Trigonal Li3CaMnP3 from first principles

Li3CaMnP3 was modelled from Li3CaMnN3 (R-3) by replacing N by P.

Method
VASP relaxed the cell in PBE, with PBE PAW potentials (Li_sv, P, Ca_sv, Mn_pv), a 520 eV cutoff, Gaussian smearing of 0.02 eV. That geometry also served for r2SCAN (VASP). A copy was also relaxed with the machine-learned potential PET-OMat-S.

Computing times, on virtual CPUs of a shared server
Method | k-points | One run
PBE (VASP) | 6×6×6 | 4.3 min on 12 CPUs
r2SCAN (VASP) | 6×6×6 | 18 min on 16 CPUs
PET-OMat-S | n/a | under 1 s on 1 CPU
One run is the wall time to compute the 16-atom cell from scratch, at fixed geometry with those k-points, plus any analysis of its bands, orbitals and charges, which differs between methods.

The formation energy's elemental references include antiferromagnetic fcc Mn and orthorhombic P. In PBE, the valence edge lies off the points of symmetry and was only roughly located, which at times puts the hole mass 10% or more off. Bulk Li3CaMnP3 was computed with one antiparallel order, which can lower its symmetry. At its relaxed geometry under PBE, the parallel order ends about 220 meV per magnetic atom higher, and no other order was tried.

Structure
Trigonal, R-3 (No. 148, hexagonal axes), with a = 6.841 Å, c = 21.553 Å
Li 18f (0.0174, 0.3185, 0.2044)
P 18f (0.0091, 0.3111, 0.0831)
Ca 6c (0, 0, 0.3325)
Mn 6c (0, 0, 0.0530)

Ca has 6 P at 2.95 to 3.00 Å.

Stability
At 0 K, PET-OMat-S finds no imaginary vibration at the zone centre.

Properties
Band gap (eV): PBE gives 0.48, r2SCAN gives 0.55
Formation energy (eV/atom): PBE gives −0.641, PET-OMat-S gives −0.627
Volume per atom (Å³): PBE gives 18.20, PET-OMat-S gives 18.00
Bulk modulus (GPa): PET-OMat-S gives 45
Harmonic-mean electron mass (m_e): r2SCAN gives 1.170
Harmonic-mean hole mass (m_e): PBE gives 1.35, r2SCAN gives 1.09

In PBE the gap is indirect; the valence edge is mainly Mn d and P p; the conduction edge is mainly Mn d and P p.